Relaxed structures: Ca2GeP2

Films of Ca2GeP2 with (100) faces were cut to different thicknesses. Each has the bulk's composition, and bare surfaces. Indices refer to the conventional cell of the ordered crystal (Cmc21). The in-plane lattice was held at the bulk's, and all atoms relaxed.

Ca2GeP2 (Cmc21), relaxed in r2SCAN+D3(BJ):
{"group": "Cmc2_1", "cell": {"a": 3.791, "b": 18.863, "c": 6.151}, "sites": [["Ca", "4a", 0, 0.0351, 0.0007], ["Ca", "4a", 0, 0.1953, 0.7027], ["Ge", "4a", 0, 0.3884, 0.8066], ["P", "4a", 0, 0.1871, 0.2163], ["P", "4a", 0, 0.4191, 0.1766]]}

The (100) surface of Ca2GeP2 (Cmc21), 3.8 Å film, relaxed in r2SCAN:
20
Lattice="19.0016 0 0 0 6.2049 0 0 0 14.8985" pbc="T T F"
Ca 8.001 0.249 5.363
Ca 11.001 3.351 5.363
P 10.332 0.95 6.539
P 8.67 4.052 6.539
Ge 18.067 2.063 6.958
Ge 0.935 5.166 6.958
P 6.321 1.201 7.25
P 12.681 4.303 7.25
Ca 3.517 1.14 7.313
Ca 15.485 4.242 7.313
Ca 13.018 1.14 7.586
P 15.821 1.201 7.649
Ca 5.984 4.242 7.586
P 3.18 4.303 7.649
Ge 8.566 2.063 7.94
Ge 10.436 5.166 7.94
P 0.831 0.95 8.359
P 18.171 4.052 8.359
Ca 17.501 0.249 9.536
Ca 1.5 3.351 9.536

The (100) surface of Ca2GeP2 (Cmc21), 3.8 Å film, relaxed in PBEsol:
20
Lattice="18.716 0 0 0 6.1341 0 0 0 14.8985" pbc="T T F"
Ca 7.849 0.276 5.321
Ca 10.867 3.343 5.321
P 10.193 0.933 6.446
P 8.523 4 6.446
Ge 17.835 2.037 7.005
Ge 0.881 5.104 7.005
Ca 3.453 1.126 7.332
P 6.23 1.166 7.266
P 12.486 4.233 7.266
Ca 15.263 4.193 7.332
Ca 12.811 1.126 7.567
P 15.588 1.166 7.632
P 3.128 4.233 7.632
Ca 5.905 4.193 7.567
Ge 8.477 2.037 7.894
Ge 10.239 5.104 7.894
P 0.835 0.933 8.452
P 17.881 4 8.452
Ca 17.207 0.276 9.578
Ca 1.509 3.343 9.578

The (100) surface of Ca2GeP2 (Cmc21), 3.8 Å film, relaxed in r2SCAN+D3(BJ):
20
Lattice="18.8566 0 0 0 6.1506 0 0 0 14.8985" pbc="T T F"
Ca 7.909 0.268 5.345
Ca 10.947 3.343 5.345
P 10.262 0.932 6.496
P 8.595 4.008 6.496
Ge 17.952 2.043 6.975
Ge 0.904 5.118 6.975
Ca 3.476 1.141 7.28
P 6.275 1.169 7.293
P 12.581 4.244 7.293
Ca 15.381 4.216 7.28
Ca 12.904 1.141 7.618
P 15.704 1.169 7.605
P 3.153 4.244 7.605
Ca 5.952 4.216 7.618
Ge 8.524 2.043 7.924
Ge 10.333 5.118 7.924
P 0.834 0.932 8.403
P 18.023 4.008 8.403
Ca 17.338 0.268 9.554
Ca 1.519 3.343 9.554

The (100) surface of Ca2GeP2 (Cmc21), 5.7 Å film, relaxed in r2SCAN:
30
Lattice="19.0016 0 0 0 6.2049 0 0 0 16.7967" pbc="T T F"
P 6.425 1.428 6.337
P 12.577 4.531 6.337
Ca 13.086 1.202 6.421
Ge 15.984 2.093 6.353
Ca 5.916 4.304 6.421
Ge 3.018 5.195 6.353
Ca 8.951 0.13 6.673
Ca 10.05 3.233 6.673
P 1.605 0.578 7.31
P 17.397 3.68 7.31
Ca 17.897 0.411 8.398
P 15.187 1.144 8.398
Ca 4.335 1.208 8.398
P 11.046 1.217 8.398
Ge 7.45 1.964 8.398
Ca 1.105 3.513 8.398
P 3.815 4.246 8.398
P 7.955 4.32 8.398
Ca 14.666 4.31 8.398
Ge 11.552 5.066 8.398
P 1.605 0.578 9.487
P 17.397 3.68 9.487
Ca 8.951 0.13 10.124
Ca 10.05 3.233 10.124
Ca 13.086 1.202 10.376
Ge 15.984 2.093 10.444
Ca 5.916 4.304 10.376
Ge 3.018 5.195 10.444
P 6.425 1.428 10.459
P 12.577 4.531 10.459

The (100) surface of Ca2GeP2 (Cmc21), 5.7 Å film, relaxed in PBEsol:
30
Lattice="18.716 0 0 0 6.1341 0 0 0 16.7967" pbc="T T F"
P 6.351 1.365 6.335
Ge 15.693 2.118 6.343
P 12.365 4.432 6.335
Ge 3.023 5.185 6.343
Ca 12.853 1.177 6.431
Ca 5.863 4.244 6.431
Ca 8.874 0.068 6.66
Ca 9.842 3.135 6.66
P 1.58 0.61 7.309
P 17.136 3.677 7.309
Ca 17.619 0.47 8.398
Ca 4.287 1.21 8.398
P 10.865 1.2 8.398
P 14.93 1.16 8.398
Ge 7.361 1.897 8.398
Ca 1.097 3.537 8.398
P 3.786 4.227 8.398
P 7.851 4.267 8.398
Ca 14.429 4.277 8.398
Ge 11.356 4.964 8.398
P 1.58 0.61 9.488
P 17.136 3.677 9.488
Ca 8.874 0.068 10.137
Ca 9.842 3.135 10.137
Ca 12.853 1.177 10.366
Ca 5.863 4.244 10.366
P 6.351 1.365 10.461
Ge 15.693 2.118 10.454
P 12.365 4.432 10.461
Ge 3.023 5.185 10.454

The (100) surface of Ca2GeP2 (Cmc21), 5.7 Å film, relaxed in r2SCAN+D3(BJ):
30
Lattice="18.8566 0 0 0 6.1506 0 0 0 16.7967" pbc="T T F"
P 6.413 1.403 6.328
Ge 15.864 2.075 6.35
P 12.444 4.479 6.328
Ge 2.993 5.15 6.35
Ca 12.978 1.207 6.405
Ca 5.878 4.282 6.405
Ca 8.934 0.092 6.674
Ca 9.923 3.168 6.674
P 1.597 0.598 7.311
P 17.259 3.673 7.311
Ca 17.756 0.43 8.398
P 15.051 1.143 8.398
Ca 4.32 1.197 8.398
P 10.981 1.211 8.398
Ge 7.412 1.929 8.398
Ca 1.101 3.505 8.398
P 3.806 4.218 8.398
P 7.876 4.286 8.398
Ca 14.537 4.272 8.398
Ge 11.444 5.004 8.398
P 1.597 0.598 9.486
P 17.259 3.673 9.486
Ca 8.934 0.092 10.123
Ca 9.923 3.168 10.123
Ca 12.978 1.207 10.391
Ge 15.864 2.075 10.447
Ca 5.878 4.282 10.391
Ge 2.993 5.15 10.447
P 6.413 1.403 10.469
P 12.444 4.479 10.469

The (100) surface of Ca2GeP2 (Cmc21), 7.6 Å film, relaxed in r2SCAN:
40
Lattice="19.0016 0 0 0 6.2049 0 0 0 18.6949" pbc="T T F"
Ca 8.262 0.392 5.971
Ca 10.739 3.494 5.971
P 5.538 1.337 6.187
P 13.464 4.439 6.187
Ca 13.755 1.215 6.452
Ca 5.246 4.317 6.452
Ge 17.752 1.906 6.65
Ge 1.249 5.009 6.65
P 10.993 0.962 7.23
P 8.008 4.064 7.23
P 0.887 1.061 7.372
P 18.115 4.164 7.372
Ge 7.051 1.873 7.937
Ge 11.95 4.976 7.937
Ca 3.669 1.229 8.327
Ca 15.332 4.331 8.327
P 15.74 1.37 8.572
P 3.262 4.472 8.572
Ca 10.173 2.962 9.289
Ca 8.828 6.064 9.289
Ca 0.672 2.962 9.406
Ca 18.329 6.064 9.406
P 6.239 1.37 10.123
P 12.762 4.472 10.123
Ca 13.17 1.229 10.368
Ca 5.831 4.331 10.368
Ge 16.552 1.873 10.758
Ge 2.45 4.976 10.758
P 10.388 1.061 11.323
P 8.614 4.164 11.323
P 1.493 0.962 11.465
P 17.509 4.064 11.465
Ge 8.251 1.906 12.045
Ge 10.75 5.009 12.045
Ca 4.254 1.215 12.243
Ca 14.747 4.317 12.243
P 15.039 1.337 12.508
P 3.963 4.439 12.508
Ca 17.763 0.392 12.724
Ca 1.238 3.494 12.724

The (100) surface of Ca2GeP2 (Cmc21), 7.6 Å film, relaxed in PBEsol:
40
Lattice="18.716 0 0 0 6.1341 0 0 0 18.6949" pbc="T T F"
Ca 8.146 0.413 5.971
Ca 10.57 3.48 5.971
P 5.443 1.319 6.218
P 13.273 4.386 6.218
Ca 13.551 1.208 6.453
Ca 5.165 4.275 6.453
Ge 17.438 1.847 6.691
Ge 1.278 4.914 6.691
P 10.821 0.973 7.238
P 7.895 4.04 7.238
P 0.895 1.046 7.393
P 17.821 4.113 7.393
Ge 6.957 1.862 7.959
Ge 11.759 4.93 7.959
Ca 3.614 1.224 8.369
Ca 15.102 4.291 8.369
P 15.524 1.335 8.547
P 3.192 4.402 8.547
Ca 9.985 2.916 9.274
Ca 8.731 5.983 9.274
Ca 0.627 2.916 9.421
Ca 18.089 5.983 9.421
P 6.166 1.335 10.148
P 12.55 4.402 10.148
Ca 12.972 1.224 10.326
Ca 5.744 4.291 10.326
Ge 16.315 1.862 10.736
Ge 2.401 4.93 10.736
P 10.253 1.046 11.302
P 8.463 4.113 11.302
P 1.463 0.973 11.456
P 17.253 4.04 11.456
Ge 8.08 1.847 12.004
Ge 10.636 4.914 12.004
Ca 4.193 1.208 12.241
Ca 14.523 4.275 12.241
P 14.801 1.319 12.477
P 3.915 4.386 12.477
Ca 17.504 0.413 12.724
Ca 1.212 3.48 12.724

The (100) surface of Ca2GeP2 (Cmc21), 7.6 Å film, relaxed in r2SCAN+D3(BJ):
40
Lattice="18.8566 0 0 0 6.1506 0 0 0 18.6949" pbc="T T F"
Ca 8.199 0.392 5.969
Ca 10.658 3.467 5.969
P 5.472 1.317 6.192
P 13.385 4.393 6.192
Ca 13.684 1.215 6.441
Ca 5.173 4.29 6.441
Ge 17.594 1.877 6.655
Ge 1.263 4.952 6.655
P 10.921 0.957 7.244
P 7.936 4.033 7.244
P 0.885 1.058 7.363
P 17.972 4.133 7.363
Ge 6.988 1.853 7.935
Ge 11.868 4.928 7.935
Ca 3.633 1.228 8.358
Ca 15.224 4.303 8.358
P 15.625 1.346 8.578
P 3.232 4.421 8.578
Ca 10.081 2.938 9.284
Ca 8.776 6.013 9.284
Ca 0.652 2.938 9.411
Ca 18.204 6.013 9.411
P 6.196 1.346 10.117
P 12.66 4.421 10.117
Ca 13.061 1.228 10.337
Ca 5.796 4.303 10.337
Ge 16.417 1.853 10.76
Ge 2.44 4.928 10.76
P 10.313 1.058 11.332
P 8.544 4.133 11.332
P 1.493 0.957 11.451
P 17.364 4.033 11.451
Ge 8.165 1.877 12.04
Ge 10.691 4.952 12.04
Ca 4.255 1.215 12.254
Ca 14.601 4.29 12.254
P 14.9 1.317 12.503
P 3.957 4.393 12.503
Ca 17.627 0.392 12.726
Ca 1.229 3.467 12.726
